Monoclinic ZrWP2O2 from first principles

The starting structure is that of TaNO (C2/m), with Ta replaced by equal parts of Zr and W and N replaced by P in one ordered arrangement.

How was it computed?
Structure relaxed by PBE in a DFT program.

Computing times, on virtual CPUs of a shared Intel Xeon (Granite Rapids) server
Method | k-points | One run
PBE | 9×9×5 | 3.3 min on 4 CPUs
r2SCAN | 9×9×5 | 7.2 min on 2 CPUs
One run is the wall time to compute the 12-atom cell from scratch, at fixed geometry with those k-points, plus any analysis of its bands, orbitals and charges, which differs between methods.

A machine-learned potential finds that this structure, once disturbed, distorts and gains at least 94 meV per atom. The formation energy's elemental references include orthorhombic P.

Where are the atoms?
The crystal is monoclinic (Cm). Its primitive cell in POSCAR format:
ZrWP2O2
1.0
8.5218 -1.8766 0.3611
8.5218 1.8766 0.3611
-2.3059 0 7.0038
O P Zr W
4 4 2 2
Direct
0.2999 0.2999 0.451
0.6581 0.6581 0.5241
0.0824 0.0824 0.2962
0.8999 0.8999 0.7429
0.2649 0.2649 0.8365
0.7026 0.7026 0.1276
0.5788 0.5788 0.9452
0.4389 0.4389 0.2284
0.4204 0.4204 0.8672
0.775 0.775 0.5441
0.5813 0.5813 0.2785
0.2977 0.2977 0.1585

What does the calculation predict?
Property | PBE
Formation energy (eV/atom) | −1.287
Volume per atom (Å³) | 18.93

It has no band gap in PBE. The machine-learned potential MACE-MPA-0 has no result, as it relaxes the parent to another structure.